Relaxed structures: Nb8Fe

In Nb8Fe at 4 GPa, every Fe atom was replaced by Mn, Co or Ni. Each began in the structure of Nb8Fe, and the atoms and the lattice relaxed at 4 GPa within its symmetry.

Nb8Mn (Fmmm), at 4 GPa, relaxed in r2SCAN:
{"group": "Fmmm", "cell": {"a": 4.572, "b": 9.717, "c": 13.619}, "sites": [["Mn", "4a", 0, 0, 0], ["Nb", "8h", 0, 0.1592, 0.5], ["Nb", "8i", 0, 0, 0.3353], ["Nb", "16m", 0, 0.1627, 0.1616]]}

Nb8Mn (Fmmm), at 4 GPa, relaxed in PBEsol:
{"group": "Fmmm", "cell": {"a": 4.508, "b": 9.613, "c": 13.587}, "sites": [["Mn", "4a", 0, 0, 0], ["Nb", "8h", 0, 0.1608, 0.5], ["Nb", "8i", 0, 0, 0.336], ["Nb", "16m", 0, 0.1631, 0.1625]]}

Nb8Co (Fmmm), at 4 GPa, spin-polarized, relaxed in r2SCAN:
{"group": "Fmmm", "cell": {"a": 4.53, "b": 9.813, "c": 13.65}, "sites": [["Co", "4a", 0, 0, 0], ["Nb", "8h", 0, 0.1597, 0.5], ["Nb", "8i", 0, 0, 0.3366], ["Nb", "16m", 0, 0.1633, 0.163]]}

Nb8Co (Fmmm), at 4 GPa, spin-polarized, relaxed in PBEsol:
{"group": "Fmmm", "cell": {"a": 4.497, "b": 9.66, "c": 13.53}, "sites": [["Co", "4a", 0, 0, 0], ["Nb", "8h", 0, 0.162, 0.5], ["Nb", "8i", 0, 0, 0.3371], ["Nb", "16m", 0, 0.1637, 0.1636]]}

Nb8Ni (Fmmm), at 4 GPa, relaxed in r2SCAN:
{"group": "Fmmm", "cell": {"a": 4.528, "b": 9.826, "c": 13.622}, "sites": [["Nb", "8h", 0, 0.1615, 0.5], ["Nb", "8i", 0, 0, 0.3375], ["Nb", "16m", 0, 0.1638, 0.164], ["Ni", "4a", 0, 0, 0]]}

Nb8Ni (Fmmm), at 4 GPa, relaxed in PBEsol:
{"group": "Fmmm", "cell": {"a": 4.495, "b": 9.726, "c": 13.521}, "sites": [["Nb", "8h", 0, 0.1617, 0.5], ["Nb", "8i", 0, 0, 0.3371], ["Nb", "16m", 0, 0.1642, 0.1639], ["Ni", "4a", 0, 0, 0]]}
